Relaxed structures: TiNb3Al2C2

One point defect at a time was put into TiNb3Al2C2: Al vacancy (next to 6 Al and 6 Nb); Ti vacancy; Nb interstitial. The perfect cell has 32 atoms. Its lattice was held, and the atoms relaxed.

A neutral Al vacancy (next to 6 Al and 6 Nb) in TiNb3Al2C2 (P3m1), 32-atom cell, relaxed in PBE (GPAW):
{"group": "P3m1", "cell": {"a": 6.187, "c": 13.939}, "sites": [["Al", "1c", "2/3", "1/3", 0.2483], ["Al", "3d", 0.0044, 0.5022, 0.7506], ["Al", "3d", 0.1669, 0.3338, 0.2482], ["C", "1b", "1/3", "2/3", 0.505], ["C", "1b", "1/3", "2/3", 0.9989], ["C", "3d", 0.3341, 0.1671, 0.5012], ["C", "3d", 0.3343, 0.1671, 0.0024], ["Nb", "1a", 0, 0, 0.4119], ["Nb", "1c", "2/3", "1/3", 0.5905], ["Nb", "1c", "2/3", "1/3", 0.9116], ["Nb", "3d", 0.0005, 0.5002, 0.4125], ["Nb", "3d", 0.1646, 0.3293, 0.9112], ["Nb", "3d", 0.1647, 0.3294, 0.5902], ["Ti", "1a", 0, 0, 0.0839], ["Ti", "3d", 0.001, 0.5005, 0.0835]]}

A neutral Ti vacancy in TiNb3Al2C2 (P3m1), 32-atom cell, relaxed in PBE (GPAW):
{"group": "P3m1", "cell": {"a": 6.187, "c": 13.939}, "sites": [["Al", "1a", 0, 0, 0.752], ["Al", "1c", "2/3", "1/3", 0.2469], ["Al", "3d", 0.0055, 0.5027, 0.7522], ["Al", "3d", 0.1631, 0.3261, 0.2461], ["C", "1b", "1/3", "2/3", 0.0057], ["C", "1b", "1/3", "2/3", 0.4997], ["C", "3d", 0.3338, 0.1669, 0.4996], ["C", "3d", 0.3441, 0.1721, 0.0006], ["Nb", "1a", 0, 0, 0.4109], ["Nb", "1c", "2/3", "1/3", 0.5905], ["Nb", "1c", "2/3", "1/3", 0.9104], ["Nb", "3d", 0.0005, 0.5002, 0.4102], ["Nb", "3d", 0.164, 0.3281, 0.9174], ["Nb", "3d", 0.1666, 0.3332, 0.5893], ["Ti", "3d", 0.5011, 0.0022, 0.084]]}

A neutral Nb interstitial in TiNb3Al2C2 (P3m1), 32-atom cell, relaxed in PBE (GPAW):
33
Lattice="6.1872 0 0 -3.0936 5.3583 0 0 0 13.9387" pbc="T T T"
C -1.448 2.661 0.105
C 1.627 2.665 0.139
C -3.002 5.321 0.128
C 0.129 5.352 0.142
Ti -1.441 4.435 1.247
Ti 0.086 1.772 1.258
Ti 3.209 1.779 1.26
Ti 1.651 4.448 1.254
Al 1.652 0.879 3.483
Al 4.739 0.876 3.487
Al 0.106 3.55 3.483
Al 3.21 3.561 3.482
Nb 0.098 1.771 5.727
Nb 3.21 1.779 5.727
Nb -1.438 4.444 5.733
Nb 1.659 4.451 5.728
C 0.13 5.35 6.95
C -1.437 2.667 6.976
C 1.631 2.673 6.951
C -2.994 5.325 6.964
Nb 1.651 0.879 8.133
Nb 4.771 0.88 8.234
Nb 3.176 3.533 8.239
Nb 0.1 3.576 8.25
Al 3.088 0.853 10.497
Nb 0.915 2.126 10.515
Al -1.495 2.632 10.504
Al 1.697 4.488 10.49
Al -2.107 4.952 10.501
Nb 4.766 0.878 12.77
Nb 3.163 3.53 12.76
Nb 0.089 3.573 12.751
Nb 1.645 0.867 12.868
